Orthorhombic Si4CSn3 from first principles

This crystal was built from Si4CGe3 (Pmm2; itself made from SiGe by substitution) by replacing Ge by Sn.

Method
r2SCAN: meta-GGA DFT (VASP), gave the structure
HSE06: hybrid DFT (VASP), at the r2SCAN geometry
PBEsol: plane-wave DFT (GPAW), relaxed for itself
PET-MAD-S 1.6: machine-learned potential, relaxed for itself

Computing times, on virtual CPUs of a shared Intel Xeon server
Method | k-points | One run
r2SCAN (VASP) | 10×5×7 | not given
r2SCAN (GPAW) | 10×5×7 | 3.5 min on 8 CPUs
PBEsol (GPAW) | 10×5×7 | 2.7 min on 4 CPUs
TM (VASP) | 10×5×7 | not given
SCAN (VASP) | 10×5×7 | not given
HSE06 (VASP) | 8×4×6 | not given
PET-MAD-S 1.6 | n/a | under 1 s on 1 CPU
One run is the wall time to compute the 8-atom cell from scratch, at fixed geometry with those k-points, plus any analysis of its bands, orbitals and charges, which differs between methods. HSE06 (VASP) takes its exact exchange from every second k-point along each axis.

The formation energy's elemental references include diamond-cubic C. HSE06 tends to make a metal's bands too wide and its moments too large, so a GGA is often nearer to measurement. The density of states is a broadened average over interpolated bands, and can be 20% or more from the value at the Fermi level itself.

Structure
The crystal is orthorhombic (Pmm2). Its primitive cell in extended XYZ format, in Å:
8
Lattice="3.9328 0 0 0 7.9884 0 0 0 5.59" pbc="T T T"
C 1.966 3.994 4.113
Si 0 0 0.224
Si 1.966 5.567 3.008
Si 0 3.994 5.07
Si 1.966 2.422 3.008
Sn 0 5.749 1.378
Sn 0 2.24 1.378
Sn 1.966 0 4.182

Stability
At 0 K, PET-MAD-S 1.6 finds no imaginary vibration in a supercell of 32 atoms. In r2SCAN it is unstable against its elements.

Properties
Method | Formation energy (eV/atom) | Volume per atom (Å³) | Bulk modulus (GPa) | Density of states at E_F (states/eV per atom)
r2SCAN | 0.391 | 21.95 | n/a | 0.12
HSE06 | n/a | n/a | n/a | 0.05
PBEsol | 0.358 | 21.55 | n/a | 0.20
PET-MAD-S 1.6 | 0.401 | 21.99 | 71 | n/a

It has no band gap in r2SCAN, and the states at the Fermi level are mainly Si p and Sn p. It has none in HSE06 either. The hybrid MN12-SX in the program VASP has no result, as it failed a test of convergence.